BaSrCu2Sb2 (Imm2)

This crystal was modelled from BaCuSb (P63/mmc) by replacing 50% of the Ba by Sr in an ordered pattern.

We optimised the atoms and lattice with plane-wave r2SCAN in our DFT code, keeping the symmetry. We then ran mTASK (VASP) on the result. For comparison we relaxed it with PBEsol (our DFT code) and the machine-learned potential SevenNet-l3i5.

Computing times, on virtual CPUs of a shared AMD EPYC server
Method | k-points | One run
r2SCAN (our DFT code) | 7×7×7 | 3.7 min on 2 CPUs
PBEsol (our DFT code) | 7×7×7 | 4.4 min on 1 CPU
r2SCAN+SOC (our DFT code) | 7×7×7 | 4.2 min on 6 CPUs
mTASK (VASP) | 7×7×7 | not given
HISS (our DFT code) | 7×7×7 | 2.6 min on 16 CPUs
HSE06 (our DFT code) | 7×7×7 | 2.4 min on 16 CPUs
SevenNet-l3i5 | n/a | under 1 s on 1 CPU
One run is the wall time to compute the 12-atom cell from scratch, at fixed geometry with those k-points, plus any analysis of its bands, orbitals and charges, which differs between methods.

Spin-orbit coupling is left out of the properties listed below, though the crystal holds Sb. mTASK is a more strongly nonlocal form of the meta-GGA TASK, made for the gaps of low-dimensional materials. The density of states is a broadened average over interpolated bands, and can be 20% or more from the value at the Fermi level itself.

The crystal is orthorhombic (Imm2). Its primitive cell in POSCAR format:
BaSrCu2Sb2
1.0
-4.5539 0 0
0 7.8901 0
2.277 -3.9451 -9.2617
Cu Sb Sr Ba
4 4 2 2
Direct
0.875 0.2061 0.75
0.375 0.7099 0.75
0.1242 0.7915 0.2485
0.6258 0.293 0.2515
0.6233 0.9573 0.2465
0.1267 0.4608 0.2535
0.375 0.0365 0.75
0.875 0.5477 0.75
0.0005 0.9998 0.0009
0.7495 0.7489 0.4991
0.4995 0.4988 0.9991
0.2505 0.2497 0.5009

Property | Method and value
Band gap (eV) | r2SCAN gives 0.00, PBEsol gives 0.00, mTASK gives 0.34
Formation energy (eV/atom) | r2SCAN gives −0.829, PBEsol gives −0.698, SevenNet-l3i5 gives −0.711
Volume per atom (Å³) | r2SCAN gives 27.73, PBEsol gives 26.66, SevenNet-l3i5 gives 28.04
Bulk modulus (GPa) | SevenNet-l3i5 gives 45
Density of states within 0.4 eV of E_F (states/eV per atom) | r2SCAN gives 0.17, PBEsol gives 0.23

It has no band gap in r2SCAN.

At 0 K, r2SCAN finds no imaginary vibration at the zone centre. Its r2SCAN energy of mixing from BaCuSb and SrCuSb in the P63/mmc structure is +10 meV/atom.